Relaxed structures: MgSiN2

The amount of Se in MgSiN2 was varied, by putting it in place of one N atom (site 2 of 2) in cells of 64, 32 and 16 atoms. In each cell the atoms and the lattice relaxed.

Se substituting for N (site 2 of 2) in MgSiN2 (Pna21), 3.12% Se, spin-polarized, relaxed in HSE06 (doubtful: the result may have an error that comes from the set-up or the analysis):
64
Lattice="-5.3478 6.4933 -5.0156 -5.3195 -6.4726 5.0127 -5.345 6.509 5.033" pbc="T T T"
Mg -5.994 5.414 -2.359
N -5.582 2.644 -0.7
N -8.255 7.102 -0.704
N -8.59 4.263 -0.398
N -5.94 5.463 -0.281
Mg -4.857 0.815 0.028
Mg -7.539 2.457 0.018
Mg -2.221 2.456 0.005
Si -10.295 4.085 0.05
Mg -10.212 7.283 0.028
Si -4.934 4.054 0.092
Si -7.659 5.678 0.092
Mg -7.614 8.957 0.053
Si -10.32 10.58 0.085
N -2.456 -0.652 1.795
N -7.598 -0.609 1.823
N -5.017 3.863 1.818
N -10.363 3.962 1.773
N -7.791 5.882 1.816
N -10.437 10.338 1.816
Se -10.217 0.995 1.997
N -4.742 1.001 2.148
N -7.31 2.277 2.142
N -2.234 2.264 2.101
N -7.447 8.731 2.147
N -12.745 8.761 2.139
N -10.096 7.511 2.157
Mg -5.842 5.648 2.413
Mg -3.16 -2.49 2.507
Mg -8.454 -2.401 2.486
Mg -5.693 -0.818 2.524
Mg -8.477 4.035 2.546
Si -8.087 0.814 2.625
Si -3.051 0.805 2.572
Si -5.62 2.448 2.598
Mg -11.177 5.717 2.557
Si -8.399 7.31 2.598
Si -11.043 8.918 2.597
Si -11.426 2.978 2.723
N -5.609 -3.811 4.279
N -8.174 0.665 4.337
N -5.529 2.63 4.333
N -13.541 7.131 4.294
N -8.262 7.117 4.329
N -10.977 2.692 4.39
Mg -4.896 -5.747 4.554
N -8.582 -2.182 4.605
N -5.908 -0.998 4.622
N -5.982 5.425 4.56
N -13.941 4.338 4.729
N -8.61 4.258 4.655
N -11.223 5.538 4.69
Mg -10.197 0.84 4.975
Mg -7.49 2.498 5.041
Si -7.597 -0.796 5.08
Si -10.304 4.107 5.123
Si -12.924 5.722 5.111
Si -7.647 5.675 5.082
N -7.753 -0.551 6.788
N -10.406 3.877 6.84
N -10.088 1.035 7.224
Mg -8.439 -2.344 7.608
Si -8.34 0.851 7.578
Si -11.075 2.481 7.591

Se substituting for N (site 2 of 2) in MgSiN2 (Pna21), 3.12% Se, spin-polarized, relaxed in PBEsol:
64
Lattice="-5.3567 6.5162 -5.0307 -5.3288 -6.4964 5.0269 -5.3531 6.5308 5.0458" pbc="T T T"
Mg -6.001 5.434 -2.362
N -5.593 2.65 -0.701
N -8.268 7.129 -0.707
N -8.599 4.276 -0.405
N -5.945 5.485 -0.28
Mg -4.868 0.818 0.029
Mg -7.556 2.465 0.019
Mg -2.227 2.466 0.006
Si -10.31 4.097 0.047
Mg -10.231 7.307 0.027
Si -4.941 4.067 0.091
Si -7.671 5.699 0.09
Mg -7.629 8.988 0.05
Si -10.336 10.617 0.084
N -2.459 -0.656 1.801
N -7.614 -0.615 1.827
N -5.025 3.878 1.824
N -10.379 3.977 1.778
N -7.806 5.899 1.821
N -10.452 10.376 1.821
Se -10.243 1.003 2
N -7.326 2.287 2.145
N -2.242 2.278 2.106
N -12.77 8.792 2.139
N -7.464 8.763 2.148
N -4.753 1.002 2.152
N -10.116 7.534 2.158
Mg -5.851 5.667 2.418
Mg -3.162 -2.5 2.514
Mg -8.465 -2.411 2.493
Mg -5.701 -0.82 2.531
Si -8.103 0.816 2.632
Si -3.056 0.808 2.578
Si -5.63 2.456 2.605
Mg -8.486 4.047 2.554
Mg -11.19 5.739 2.563
Si -8.414 7.336 2.604
Si -11.063 8.948 2.602
Si -11.437 2.978 2.729
N -5.619 -3.828 4.293
N -5.538 2.636 4.347
N -8.275 7.144 4.342
N -13.564 7.157 4.306
N -8.188 0.667 4.351
N -10.993 2.695 4.405
Mg -4.908 -5.769 4.567
N -8.593 -2.194 4.614
N -5.914 -1.002 4.631
N -5.988 5.445 4.568
N -13.961 4.349 4.737
N -8.62 4.271 4.664
N -11.238 5.557 4.698
Mg -10.213 0.84 4.995
Si -7.608 -0.803 5.093
Mg -7.505 2.506 5.055
Si -10.318 4.12 5.135
Si -12.945 5.74 5.121
Si -7.658 5.695 5.095
N -7.764 -0.56 6.809
N -10.423 3.891 6.859
N -10.108 1.033 7.241
Mg -8.455 -2.353 7.631
Si -8.355 0.852 7.597
Si -11.095 2.488 7.609

Se substituting for N (site 2 of 2) in MgSiN2 (Pna21), 3.12% Se, spin-polarized, relaxed in r2SCAN (doubtful: the result may have an error that comes from the set-up or the analysis):
64
Lattice="-5.354 6.4995 -5.0203 -5.3256 -6.479 5.017 -5.3508 6.5154 5.0376" pbc="T T T"
Mg -6.001 5.42 -2.36
N -5.588 2.646 -0.7
N -8.265 7.109 -0.705
N -8.599 4.267 -0.4
N -5.946 5.469 -0.28
Mg -4.863 0.815 0.026
Mg -7.547 2.46 0.017
Mg -2.225 2.459 0.002
Mg -10.223 7.29 0.027
Si -10.306 4.089 0.05
Si -4.939 4.058 0.093
Si -7.668 5.685 0.092
Mg -7.621 8.965 0.052
Si -10.331 10.59 0.085
N -2.457 -0.653 1.797
N -7.606 -0.609 1.825
N -5.021 3.866 1.82
N -10.373 3.966 1.774
N -7.8 5.888 1.818
N -10.449 10.349 1.818
Se -10.23 0.991 1.999
N -4.749 1.001 2.149
N -7.319 2.28 2.144
N -2.24 2.266 2.1
N -7.456 8.741 2.149
N -12.76 8.77 2.14
N -10.108 7.518 2.158
Mg -5.848 5.654 2.412
Mg -3.164 -2.493 2.507
Mg -8.463 -2.403 2.485
Mg -5.7 -0.819 2.526
Mg -8.486 4.039 2.548
Si -8.096 0.815 2.629
Si -3.056 0.805 2.573
Si -5.627 2.451 2.601
Mg -11.19 5.722 2.558
Si -8.409 7.317 2.601
Si -11.056 8.927 2.6
Si -11.439 2.979 2.723
N -5.616 -3.814 4.285
N -8.183 0.667 4.342
N -5.535 2.632 4.337
N -13.557 7.139 4.3
N -8.273 7.124 4.334
N -10.99 2.694 4.395
Mg -4.902 -5.752 4.559
N -8.591 -2.184 4.607
N -5.914 -0.998 4.626
N -5.988 5.431 4.562
N -13.956 4.342 4.734
N -8.619 4.261 4.659
N -11.235 5.543 4.694
Mg -10.208 0.842 4.979
Mg -7.497 2.501 5.045
Si -7.605 -0.797 5.085
Si -10.315 4.11 5.128
Si -12.938 5.728 5.117
Si -7.655 5.68 5.087
N -7.761 -0.553 6.795
N -10.418 3.881 6.847
N -10.1 1.035 7.231
Mg -8.447 -2.348 7.614
Si -8.35 0.851 7.586
Si -11.088 2.484 7.599

Se substituting for N (site 2 of 2) in MgSiN2 (Pna21), 6.25% Se, spin-polarized, relaxed in HSE06:
32
Lattice="-5.429 0.016 -5.0617 5.423 -0.0359 -5.0555 0.0352 -6.5007 5.0455" pbc="T T T"
Mg -0.662 -1.116 -7.472
N -0.251 -3.82 -5.808
N 2.072 -2.227 -5.403
N -0.638 -1.037 -5.404
Si 0.369 -2.428 -4.983
Si -2.359 -0.818 -4.992
Si 3.102 -0.856 -4.948
N -5.106 -2.642 -3.262
N -2.384 -0.658 -3.262
N 0.236 -2.6 -3.238
N 2.956 -0.661 -3.215
Se 0.66 -5.639 -3.052
N 3.408 -4.187 -2.956
N -2.172 -4.169 -2.878
Mg -0.443 -0.794 -2.59
Si -3.026 -5.677 -2.489
Mg 2.172 -2.507 -2.522
Mg -3.233 -2.369 -2.481
Si -0.543 -3.871 -2.39
Si 2.974 -5.749 -2.299
N -2.926 -5.895 -0.758
N -0.304 -3.85 -0.683
N 2.528 -5.883 -0.612
Mg -5.021 -5.742 -0.479
N 2.083 -2.242 -0.397
N -0.652 -1.094 -0.418
Mg 0.512 -5.708 -0.058
Mg -2.293 -4.049 0.02
Mg 3.225 -4.015 0.053
Si 0.373 -2.431 0.076
N 0.706 -5.481 2.14
Si -0.318 -4.074 2.572

Se substituting for N (site 2 of 2) in MgSiN2 (Pna21), 6.25% Se, spin-polarized, relaxed in PBEsol:
32
Lattice="-5.4389 0.0144 -5.0772 5.4317 -0.0367 -5.0697 0.0352 -6.5203 5.0588" pbc="T T T"
Mg -0.662 -1.124 -7.489
N -0.253 -3.835 -5.823
N 2.078 -2.234 -5.424
N -0.638 -1.038 -5.417
Si 0.371 -2.436 -4.999
Si 3.11 -0.859 -4.964
Si -2.364 -0.821 -5.008
N -5.114 -2.652 -3.271
N -2.389 -0.661 -3.269
N 0.24 -2.61 -3.248
N 2.962 -0.667 -3.224
Se 0.662 -5.662 -3.063
N 3.408 -4.199 -2.969
N -2.181 -4.18 -2.889
Mg -0.441 -0.8 -2.599
Si -3.033 -5.696 -2.501
Mg 2.178 -2.516 -2.528
Mg -3.237 -2.378 -2.488
Si -0.544 -3.885 -2.397
Si 2.965 -5.765 -2.31
N -2.933 -5.911 -0.761
N -0.305 -3.866 -0.682
N 2.533 -5.898 -0.612
Mg -5.03 -5.759 -0.48
N 2.09 -2.251 -0.401
N -0.649 -1.094 -0.426
Mg 0.509 -5.726 -0.056
Mg -2.302 -4.059 0.016
Mg 3.229 -4.026 0.056
Si 0.375 -2.439 0.076
N 0.701 -5.503 2.143
Si -0.321 -4.089 2.579

Se substituting for N (site 2 of 2) in MgSiN2 (Pna21), 6.25% Se, spin-polarized, relaxed in r2SCAN:
32
Lattice="-5.4365 0.0157 -5.0671 5.4303 -0.0376 -5.0608 0.036 -6.5056 5.0495" pbc="T T T"
Mg -0.662 -1.12 -7.48
N -0.251 -3.826 -5.812
N 2.075 -2.229 -5.411
N -0.638 -1.038 -5.41
Si 0.37 -2.431 -4.989
Si 3.108 -0.857 -4.953
Si -2.361 -0.819 -4.997
N -5.114 -2.647 -3.264
N -2.385 -0.66 -3.265
N 0.237 -2.602 -3.241
N 2.962 -0.663 -3.218
Se 0.656 -5.648 -3.054
N 3.41 -4.189 -2.963
N -2.175 -4.172 -2.881
Mg -0.444 -0.794 -2.592
Si -3.031 -5.683 -2.492
Mg 2.175 -2.509 -2.526
Mg -3.237 -2.373 -2.486
Si -0.544 -3.873 -2.393
Si 2.974 -5.754 -2.305
N -2.93 -5.9 -0.759
N -0.305 -3.853 -0.684
N 2.535 -5.888 -0.613
Mg -5.024 -5.746 -0.478
N 2.087 -2.245 -0.398
N -0.651 -1.094 -0.419
Mg 0.515 -5.713 -0.062
Mg -2.295 -4.05 0.015
Mg 3.229 -4.018 0.053
Si 0.374 -2.434 0.078
N 0.709 -5.488 2.139
Si -0.321 -4.081 2.576

Se substituting for N (site 2 of 2) in MgSiN2 (Pna21), 12.5% Se, spin-polarized, relaxed in HSE06 (doubtful: the result may have an error that comes from the set-up or the analysis):
16
Lattice="0.0075 0.0403 5.1483 5.4912 -0.0584 0.0077 -0.0706 6.7046 0.0523" pbc="T T T"
Mg 3.189 2.507 0.086
Si 0.361 4.221 0.15
Si 3.114 5.796 0.135
N 0.326 4.021 1.873
N 3.004 6.034 1.872
Se 0.485 0.995 2.086
N 3.289 2.29 2.192
Si 2.668 0.757 2.678
Mg 2.22 4.174 2.684
Mg 4.784 5.519 2.725
Si 4.759 2.981 2.834
N 2.645 0.6 4.408
N 5.205 2.761 4.512
Mg 0.469 0.807 4.72
N 2.08 4.455 4.842
N 4.829 5.582 4.84

Se substituting for N (site 2 of 2) in MgSiN2 (Pna21), 12.5% Se, spin-polarized, relaxed in PBEsol:
16
Lattice="0.0103 0.0395 5.1628 5.4973 -0.0557 0.0107 -0.0671 6.7223 0.0513" pbc="T T T"
Mg 3.186 2.518 0.086
Si 0.367 4.231 0.149
Si 3.121 5.812 0.134
N 0.333 4.033 1.88
N 3.005 6.043 1.878
Se 0.477 1.005 2.089
N 3.287 2.309 2.2
Si 2.672 0.762 2.685
Mg 2.227 4.185 2.695
Mg 4.796 5.538 2.736
Si 4.776 2.979 2.844
N 2.651 0.606 4.424
N 5.219 2.764 4.533
Mg 0.475 0.807 4.733
N 2.091 4.465 4.851
N 4.845 5.6 4.854

Se substituting for N (site 2 of 2) in MgSiN2 (Pna21), 12.5% Se, spin-polarized, relaxed in r2SCAN (doubtful: the result may have an error that comes from the set-up or the analysis):
16
Lattice="0.0081 0.0411 5.1531 5.5009 -0.0573 0.0084 -0.0692 6.7111 0.0533" pbc="T T T"
Mg 3.196 2.51 0.085
Si 3.122 5.803 0.137
Si 0.364 4.225 0.151
N 0.329 4.027 1.876
N 3.011 6.039 1.876
Se 0.485 0.991 2.088
N 3.293 2.294 2.193
Si 2.671 0.758 2.681
Mg 2.226 4.178 2.686
Mg 4.794 5.525 2.729
Si 4.767 2.986 2.837
N 2.65 0.603 4.414
N 5.216 2.766 4.519
Mg 0.472 0.811 4.725
N 2.086 4.461 4.846
N 4.839 5.59 4.845
